Relaxed structures: C14H4S12

Biaxial strain was applied to C14H4S12 in the (001) plane. Positive strain is tensile. The atoms and the rest of the lattice relaxed, so that the only stress is the imposed one.

C14H4S12 (P-1), -1% biaxial strain in the (001) plane, relaxed in r2SCAN+D3(BJ):
{"group": "P-1", "cell": {"a": 6.098, "b": 6.318, "c": 12.273, "alpha": 97.51, "beta": 103.79, "gamma": 97.72}, "sites": [["C", "2i", 0.0011, 0.0963, 0.982], ["C", "2i", 0.2271, 0.4939, 0.4705], ["C", "2i", 0.2319, 0.3044, 0.506], ["C", "2i", 0.2623, 0.9021, 0.8838], ["C", "2i", 0.3171, 0.3269, 0.2769], ["C", "2i", 0.3222, 0.1344, 0.3126], ["C", "2i", 0.3998, 0.8483, 0.8168], ["H", "2i", 0.2606, 0.6454, 0.5292], ["H", "2i", 0.2703, 0.2928, 0.5956], ["S", "2i", 0.1612, 0.7257, 0.9681], ["S", "2i", 0.1662, 0.1535, 0.8887], ["S", "2i", 0.1679, 0.5204, 0.326], ["S", "2i", 0.1828, 0.0559, 0.4136], ["S", "2i", 0.4856, 0.0218, 0.7282], ["S", "2i", 0.4949, 0.5981, 0.8047]]}

C14H4S12 (P-1), -1% biaxial strain in the (001) plane, relaxed in rVV10:
{"group": "P-1", "cell": {"a": 6.124, "b": 6.277, "c": 12.218, "alpha": 79.24, "beta": 78.48, "gamma": 82.14}, "sites": [["C", "2i", 0.018, 0.9021, 0.9825], ["C", "2i", 0.0405, 0.8629, 0.3077], ["C", "2i", 0.0724, 0.6675, 0.2721], ["C", "2i", 0.2356, 0.4889, 0.5493], ["C", "2i", 0.269, 0.296, 0.5139], ["C", "2i", 0.3667, 0.0988, 0.8839], ["C", "2i", 0.4433, 0.8415, 0.1876], ["H", "2i", 0.2746, 0.6393, 0.4917], ["H", "2i", 0.3357, 0.2818, 0.4254], ["S", "2i", 0.1242, 0.5261, 0.6906], ["S", "2i", 0.193, 0.275, 0.9722], ["S", "2i", 0.2031, 0.0462, 0.6017], ["S", "2i", 0.2723, 0.8386, 0.8939], ["S", "2i", 0.2753, 0.014, 0.2786], ["S", "2i", 0.3436, 0.5837, 0.2019]]}

C14H4S12 (P-1), -2% biaxial strain in the (001) plane, relaxed in r2SCAN+D3(BJ):
{"group": "P-1", "cell": {"a": 6.035, "b": 6.254, "c": 12.382, "alpha": 97.38, "beta": 103.88, "gamma": 97.73}, "sites": [["C", "2i", 0.0005, 0.0973, 0.9823], ["C", "2i", 0.2264, 0.4944, 0.4698], ["C", "2i", 0.2328, 0.3032, 0.5051], ["C", "2i", 0.2639, 0.9029, 0.8842], ["C", "2i", 0.3145, 0.3266, 0.2773], ["C", "2i", 0.3208, 0.132, 0.3126], ["C", "2i", 0.4018, 0.8495, 0.8172], ["H", "2i", 0.2612, 0.6475, 0.5278], ["H", "2i", 0.2737, 0.2915, 0.5939], ["S", "2i", 0.1639, 0.5212, 0.3265], ["S", "2i", 0.1642, 0.7241, 0.9682], ["S", "2i", 0.167, 0.1568, 0.8899], ["S", "2i", 0.1827, 0.0524, 0.4136], ["S", "2i", 0.487, 0.0259, 0.7294], ["S", "2i", 0.4981, 0.597, 0.8046]]}

C14H4S12 (P-1), -2% biaxial strain in the (001) plane, relaxed in rVV10:
{"group": "P-1", "cell": {"a": 6.063, "b": 6.214, "c": 12.302, "alpha": 79.38, "beta": 79.29, "gamma": 82.13}, "sites": [["C", "2i", 0.017, 0.901, 0.9828], ["C", "2i", 0.0415, 0.8654, 0.3073], ["C", "2i", 0.072, 0.6679, 0.2721], ["C", "2i", 0.2356, 0.4891, 0.5515], ["C", "2i", 0.2677, 0.2945, 0.5163], ["C", "2i", 0.3664, 0.0981, 0.8837], ["C", "2i", 0.4442, 0.8426, 0.1876], ["H", "2i", 0.2744, 0.6408, 0.4946], ["H", "2i", 0.333, 0.28, 0.4288], ["S", "2i", 0.1259, 0.5271, 0.6913], ["S", "2i", 0.1957, 0.2768, 0.9716], ["S", "2i", 0.2017, 0.0425, 0.6027], ["S", "2i", 0.2701, 0.8355, 0.8945], ["S", "2i", 0.2779, 0.0177, 0.2778], ["S", "2i", 0.3431, 0.5824, 0.2023]]}

C14H4S12 (P-1), -3% biaxial strain in the (001) plane, relaxed in r2SCAN+D3(BJ):
{"group": "P-1", "cell": {"a": 5.973, "b": 6.191, "c": 12.369, "alpha": 79.64, "beta": 78.76, "gamma": 82.3}, "sites": [["C", "2i", 0.0171, 0.9007, 0.9832], ["C", "2i", 0.0308, 0.8708, 0.3073], ["C", "2i", 0.0614, 0.6726, 0.2735], ["C", "2i", 0.2353, 0.485, 0.5464], ["C", "2i", 0.2673, 0.2899, 0.5123], ["C", "2i", 0.3699, 0.0959, 0.884], ["C", "2i", 0.4344, 0.8486, 0.1851], ["H", "2i", 0.267, 0.6359, 0.4887], ["H", "2i", 0.3259, 0.2743, 0.4252], ["S", "2i", 0.1366, 0.5224, 0.6855], ["S", "2i", 0.1955, 0.2773, 0.9681], ["S", "2i", 0.2112, 0.0404, 0.6006], ["S", "2i", 0.2657, 0.0271, 0.2718], ["S", "2i", 0.2704, 0.8367, 0.8939], ["S", "2i", 0.3316, 0.5906, 0.2003]]}

C14H4S12 (P-1), -3% biaxial strain in the (001) plane, relaxed in rVV10:
{"group": "P-1", "cell": {"a": 6.001, "b": 6.152, "c": 12.412, "alpha": 79.85, "beta": 79.63, "gamma": 82.15}, "sites": [["C", "2i", 0.0165, 0.8997, 0.983], ["C", "2i", 0.0365, 0.8709, 0.3069], ["C", "2i", 0.0662, 0.6707, 0.2725], ["C", "2i", 0.2362, 0.4859, 0.5505], ["C", "2i", 0.2676, 0.2885, 0.5159], ["C", "2i", 0.3686, 0.0963, 0.8843], ["C", "2i", 0.4395, 0.8467, 0.1857], ["H", "2i", 0.2709, 0.6385, 0.4938], ["H", "2i", 0.329, 0.2718, 0.4292], ["S", "2i", 0.1333, 0.5255, 0.6893], ["S", "2i", 0.1973, 0.2794, 0.9707], ["S", "2i", 0.2059, 0.0356, 0.6026], ["S", "2i", 0.2698, 0.8323, 0.8947], ["S", "2i", 0.2732, 0.0271, 0.2739], ["S", "2i", 0.3369, 0.5846, 0.2007]]}

C14H4S12 (P-1), -3% biaxial strain in the (001) plane, other dimensions held, relaxed in r2SCAN+D3(BJ):
{"group": "P-1", "cell": {"a": 5.975, "b": 6.191, "c": 12.166, "alpha": 79.17, "beta": 76.58, "gamma": 82.3}, "sites": [["C", "2i", 0.0059, 0.866, 0.3124], ["C", "2i", 0.0191, 0.9015, 0.982], ["C", "2i", 0.0358, 0.6692, 0.2765], ["C", "2i", 0.2443, 0.4989, 0.5295], ["C", "2i", 0.2745, 0.3055, 0.4937], ["C", "2i", 0.3805, 0.0987, 0.8847], ["C", "2i", 0.4149, 0.8465, 0.183], ["H", "2i", 0.2678, 0.653, 0.4708], ["H", "2i", 0.3238, 0.2929, 0.4036], ["S", "2i", 0.1637, 0.5275, 0.6747], ["S", "2i", 0.1956, 0.2788, 0.9697], ["S", "2i", 0.2344, 0.0532, 0.5863], ["S", "2i", 0.2411, 0.0251, 0.2715], ["S", "2i", 0.2802, 0.8411, 0.8903], ["S", "2i", 0.3067, 0.5917, 0.1949]]}

C14H4S12 (P-1), -3% biaxial strain in the (001) plane, other dimensions held, relaxed in rVV10:
{"group": "P-1", "cell": {"a": 6.001, "b": 6.152, "c": 12.142, "alpha": 79.44, "beta": 77.65, "gamma": 82.15}, "sites": [["C", "2i", 0.0118, 0.866, 0.3108], ["C", "2i", 0.0189, 0.9004, 0.9818], ["C", "2i", 0.0412, 0.6673, 0.2742], ["C", "2i", 0.2429, 0.5009, 0.5342], ["C", "2i", 0.2729, 0.3053, 0.4975], ["C", "2i", 0.3785, 0.0996, 0.8851], ["C", "2i", 0.4206, 0.8442, 0.1833], ["H", "2i", 0.2677, 0.6567, 0.4759], ["H", "2i", 0.3234, 0.2923, 0.4071], ["S", "2i", 0.159, 0.5309, 0.6801], ["S", "2i", 0.1961, 0.2814, 0.9723], ["S", "2i", 0.2285, 0.0488, 0.589], ["S", "2i", 0.2481, 0.0249, 0.2732], ["S", "2i", 0.2797, 0.8369, 0.8912], ["S", "2i", 0.3127, 0.5853, 0.1947]]}
